Relaxed structures: HfZrAsP

In HfZrAsP, one P atom in 8 was replaced by S, Cl or Se. All runs used one cell of 32 atoms, in which the atoms and the lattice relaxed.

S substituting for P in HfZrAsP (P-6m2), 1 in 8, relaxed in r2SCAN:
{"group": "P3m1", "cell": {"a": 7.476, "c": 12.587}, "sites": [["As", "1b", "1/3", "2/3", 0.5], ["As", "1c", "2/3", "1/3", 0.0006], ["As", "3d", 0.1663, 0.3326, 0.0006], ["As", "3d", 0.3327, 0.1663, 0.4992], ["Hf", "1c", "2/3", "1/3", 0.3625], ["Hf", "1c", "2/3", "1/3", 0.6363], ["Hf", "3d", 0.1662, 0.3324, 0.6368], ["Hf", "3d", 0.1691, 0.3382, 0.3626], ["P", "1a", 0, 0, 0.7464], ["P", "3d", 0.5, 0, 0.7461], ["P", "3d", 0.5, 0, 0.2536], ["S", "1a", 0, 0, 0.2551], ["Zr", "1b", "1/3", "2/3", 0.1402], ["Zr", "1b", "1/3", "2/3", 0.8605], ["Zr", "3d", 0.3328, 0.1664, 0.8603], ["Zr", "3d", 0.3368, 0.1684, 0.1404]]}

S substituting for P in HfZrAsP (P-6m2), 1 in 8, relaxed in PBEsol:
{"group": "P3m1", "cell": {"a": 7.388, "c": 12.53}, "sites": [["As", "1b", "1/3", "2/3", 0.4995], ["As", "1c", "2/3", "1/3", 0.001], ["As", "3d", 0.1665, 0.3329, 0.0004], ["As", "3d", 0.3328, 0.1664, 0.4994], ["Hf", "1c", "2/3", "1/3", 0.3622], ["Hf", "1c", "2/3", "1/3", 0.6367], ["Hf", "3d", 0.1665, 0.333, 0.637], ["Hf", "3d", 0.1676, 0.3351, 0.362], ["P", "1a", 0, 0, 0.7469], ["P", "3d", 0.5, 0, 0.7468], ["P", "3d", 0.5, 0.0001, 0.253], ["S", "1a", 0, 0, 0.2542], ["Zr", "1b", "1/3", "2/3", 0.1403], ["Zr", "1b", "1/3", "2/3", 0.8604], ["Zr", "3d", 0.3333, 0.1666, 0.8603], ["Zr", "3d", 0.334, 0.167, 0.1407]]}

S substituting for P in HfZrAsP (P-6m2), 1 in 8, relaxed in HSE06:
{"group": "P3m1", "cell": {"a": 7.443, "c": 12.578}, "sites": [["As", "1b", "1/3", "2/3", 0.4998], ["As", "1c", "2/3", "1/3", 0.0007], ["As", "3d", 0.1663, 0.3327, 0.0006], ["As", "3d", 0.3326, 0.1663, 0.4992], ["Hf", "1c", "2/3", "1/3", 0.3619], ["Hf", "1c", "2/3", "1/3", 0.6369], ["Hf", "3d", 0.1663, 0.3326, 0.6373], ["Hf", "3d", 0.1686, 0.3371, 0.3617], ["P", "1a", 0, 0, 0.7476], ["P", "3d", 0.5, 0, 0.2524], ["P", "3d", 0.5, 0, 0.7473], ["S", "1a", 0, 0, 0.2537], ["Zr", "1b", "1/3", "2/3", 0.14], ["Zr", "1b", "1/3", "2/3", 0.8608], ["Zr", "3d", 0.3329, 0.1665, 0.8606], ["Zr", "3d", 0.3359, 0.168, 0.1403]]}

Cl substituting for P in HfZrAsP (P-6m2), 1 in 8, relaxed in r2SCAN:
{"group": "P3m1", "cell": {"a": 7.505, "c": 12.568}, "sites": [["As", "1b", "1/3", "2/3", 0.5046], ["As", "1c", "2/3", "1/3", 0.9983], ["As", "3d", 0.1657, 0.3315, 0.0013], ["As", "3d", 0.3314, 0.1657, 0.4977], ["Cl", "1a", 0, 0, 0.2589], ["Hf", "1c", "2/3", "1/3", 0.3625], ["Hf", "1c", "2/3", "1/3", 0.6361], ["Hf", "3d", 0.1636, 0.3271, 0.6378], ["Hf", "3d", 0.1786, 0.3572, 0.3654], ["P", "1a", 0, 0, 0.7471], ["P", "3d", 0.5, 0.0001, 0.7457], ["P", "3d", 0.5002, 0.0005, 0.253], ["Zr", "1b", "1/3", "2/3", 0.1397], ["Zr", "1b", "1/3", "2/3", 0.86], ["Zr", "3d", 0.3292, 0.1646, 0.8593], ["Zr", "3d", 0.351, 0.1755, 0.1374]]}

Cl substituting for P in HfZrAsP (P-6m2), 1 in 8, relaxed in PBEsol:
{"group": "P3m1", "cell": {"a": 7.408, "c": 12.503}, "sites": [["As", "1b", "1/3", "2/3", 0.5023], ["As", "1c", "2/3", "1/3", 0.0001], ["As", "3d", 0.1659, 0.3318, 0.0008], ["As", "3d", 0.3316, 0.1658, 0.4983], ["Cl", "1a", 0, 0, 0.2571], ["Hf", "1c", "2/3", "1/3", 0.3621], ["Hf", "1c", "2/3", "1/3", 0.6365], ["Hf", "3d", 0.1649, 0.3299, 0.6378], ["Hf", "3d", 0.1747, 0.3494, 0.3637], ["P", "1a", 0, 0, 0.7476], ["P", "3d", 0.5, 0, 0.7464], ["P", "3d", 0.5002, 0.0004, 0.2524], ["Zr", "1b", "1/3", "2/3", 0.1401], ["Zr", "1b", "1/3", "2/3", 0.86], ["Zr", "3d", 0.3316, 0.1658, 0.8596], ["Zr", "3d", 0.3438, 0.1719, 0.139]]}

Cl substituting for P in HfZrAsP (P-6m2), 1 in 8, relaxed in HSE06:
{"group": "P3m1", "cell": {"a": 7.472, "c": 12.55}, "sites": [["As", "1b", "1/3", "2/3", 0.5041], ["As", "1c", "2/3", "1/3", 0.9985], ["As", "3d", 0.1658, 0.3315, 0.0013], ["As", "3d", 0.3314, 0.1657, 0.4978], ["Cl", "1a", 0, 0, 0.257], ["Hf", "1c", "2/3", "1/3", 0.3619], ["Hf", "1c", "2/3", "1/3", 0.6367], ["Hf", "3d", 0.1638, 0.3275, 0.6384], ["Hf", "3d", 0.1775, 0.3551, 0.3643], ["P", "1a", 0, 0, 0.7482], ["P", "3d", 0.5, 0.0001, 0.7469], ["P", "3d", 0.5002, 0.0003, 0.2519], ["Zr", "1b", "1/3", "2/3", 0.1396], ["Zr", "1b", "1/3", "2/3", 0.8603], ["Zr", "3d", 0.3292, 0.1646, 0.8596], ["Zr", "3d", 0.3501, 0.1751, 0.1378]]}

Se substituting for P in HfZrAsP (P-6m2), 1 in 8, relaxed in r2SCAN:
{"group": "P3m1", "cell": {"a": 7.508, "c": 12.606}, "sites": [["As", "1b", "1/3", "2/3", 0.5045], ["As", "1c", "2/3", "1/3", 0.9968], ["As", "3d", 0.1665, 0.3329, 0.0004], ["As", "3d", 0.333, 0.1665, 0.4992], ["Hf", "1c", "2/3", "1/3", 0.3632], ["Hf", "1c", "2/3", "1/3", 0.6366], ["Hf", "3d", 0.1648, 0.3296, 0.6376], ["Hf", "3d", 0.1757, 0.3515, 0.3653], ["P", "1a", 0, 0, 0.7467], ["P", "3d", 0, 0.5, 0.746], ["P", "3d", 0.5001, 0.0002, 0.2534], ["Se", "1a", 0, 0, 0.2557], ["Zr", "1b", "1/3", "2/3", 0.1395], ["Zr", "1b", "1/3", "2/3", 0.8602], ["Zr", "3d", 0.3307, 0.1654, 0.8595], ["Zr", "3d", 0.3485, 0.1742, 0.1376]]}

Se substituting for P in HfZrAsP (P-6m2), 1 in 8, relaxed in PBEsol:
{"group": "P3m1", "cell": {"a": 7.419, "c": 12.547}, "sites": [["As", "1b", "1/3", "2/3", 0.5044], ["As", "1c", "2/3", "1/3", 0.997], ["As", "3d", 0.1665, 0.3329, 0.0002], ["As", "3d", 0.3329, 0.1664, 0.4993], ["Hf", "1c", "2/3", "1/3", 0.3628], ["Hf", "1c", "2/3", "1/3", 0.637], ["Hf", "3d", 0.1652, 0.3303, 0.6379], ["Hf", "3d", 0.1747, 0.3493, 0.3649], ["P", "1a", 0, 0, 0.7474], ["P", "3d", 0.0001, 0.5, 0.7466], ["P", "3d", 0.5001, 0.0003, 0.2527], ["Se", "1a", 0, 0, 0.255], ["Zr", "1b", "1/3", "2/3", 0.1397], ["Zr", "1b", "1/3", "2/3", 0.86], ["Zr", "3d", 0.3316, 0.1658, 0.8594], ["Zr", "3d", 0.3461, 0.1731, 0.1378]]}

Se substituting for P in HfZrAsP (P-6m2), 1 in 8, relaxed in HSE06:
{"group": "P3m1", "cell": {"a": 7.474, "c": 12.597}, "sites": [["As", "1b", "1/3", "2/3", 0.5044], ["As", "1c", "2/3", "1/3", 0.9969], ["As", "3d", 0.1664, 0.3329, 0.0004], ["As", "3d", 0.3329, 0.1664, 0.4992], ["Hf", "1c", "2/3", "1/3", 0.3625], ["Hf", "1c", "2/3", "1/3", 0.6372], ["Hf", "3d", 0.1649, 0.3297, 0.6383], ["Hf", "3d", 0.1752, 0.3504, 0.3646], ["P", "1a", 0, 0, 0.7479], ["P", "3d", 0, 0.5, 0.7472], ["P", "3d", 0.5001, 0.0002, 0.2522], ["Se", "1a", 0, 0, 0.2543], ["Zr", "1b", "1/3", "2/3", 0.1392], ["Zr", "1b", "1/3", "2/3", 0.8604], ["Zr", "3d", 0.3308, 0.1654, 0.8597], ["Zr", "3d", 0.3478, 0.1739, 0.1375]]}
